Sr2CrTaO6 (I4/m)

The starting structure is a calculated one from the Open Quantum Materials Database.

PBEsol: plane-wave DFT (VASP), gave the structure
HSE06: hybrid DFT (VASP), at the PBEsol geometry
PBEsol+SOC: plane-wave DFT (VASP), at the PBEsol geometry

Computing times, on virtual CPUs of a shared Intel Xeon server
Method | k-points | One run
PBEsol (VASP) | 6×6×6 | not given
PBEsol+SOC (VASP) | 6×6×6 | not given
r2SCAN (VASP) | 6×6×6 | not given
mTASK (VASP) | 6×6×6 | not given
DD-r2SCANH (VASP) | 4×4×4 | not given
HSE06 (VASP) | 3×3×3 | not given
PBEsol+DMFT (w2dynamics) | 8×8×8 | 8.6 min on 8 CPUs
One run is the wall time to compute the 10-atom cell from scratch, at fixed geometry with those k-points, plus any analysis of its bands, orbitals and charges, which differs between methods. One run of DD-r2SCANH (VASP) leaves out the run for its permittivity. Semilocal runs correct the energies, forces and stresses of HSE06 (VASP) for a coarse k-mesh, and a single run's time leaves them out. DMFT's k-points and times are for primitive cells, which can have fewer atoms, and one run covers its bands and all the iterations of its loop.

The HSE06 k-mesh is coarse, which can put its gap about 0.05 eV off. Bulk Sr2CrTaO6 was computed with parallel spins. At its relaxed geometry under PBEsol, one antiparallel start ends about 60 meV per magnetic atom lower, so the moment, gap and stability given are not the ground state's.

data_Sr2CrTaO6
_symmetry_space_group_name_H-M 'I4/m'
_symmetry_Int_Tables_number 87
_cell_length_a 5.536
_cell_length_b 5.536
_cell_length_c 7.886
_cell_angle_alpha 90
_cell_angle_beta 90
_cell_angle_gamma 90
loop_
_atom_site_label
_atom_site_fract_x
_atom_site_fract_y
_atom_site_fract_z
O1 0 0 0.2488
O2 0.2201 0.2775 0
Cr1 0 0 0
Sr1 0 0.5 0.25
Ta1 0 0 0.5

Property | Method and value
Band gap (eV) | PBEsol gives 0.73, HSE06 gives 3.61, PBEsol+SOC gives 0.63
Formation energy (eV/atom) | PBEsol gives −2.918
Spin moment per atom (μB) | PBEsol gives 0.30, HSE06 gives 0.30, PBEsol+SOC gives 0.30
Volume per atom (Å³) | PBEsol gives 12.09

In PBEsol the valence edge is mainly Cr d; the conduction edge is mainly Cr d and Ta d. Dynamical mean-field theory (PBEsol+DMFT in w2dynamics; U = 5.7 eV and J = 0.7 eV on Cr d; a static U of 8 eV on O p) describes the paramagnet at 600 K. Such results depend on U and J, and a gap is typically 0.6 eV off. The paramagnet is an insulator, whose states are 76% Cr d just below the gap and 49% just above. It has a gap of about 2.7 eV and unscreened d moments of up to 2.9 μB.

The measured lattice constant a is 5.58318 Å (Barnes et al., 2006), while PBEsol gives 5.536 Å. The measured lattice constant c is 7.8927 Å (Barnes et al., 2006), while PBEsol gives 7.886 Å.

At 0 K, PBEsol finds it unstable against strain.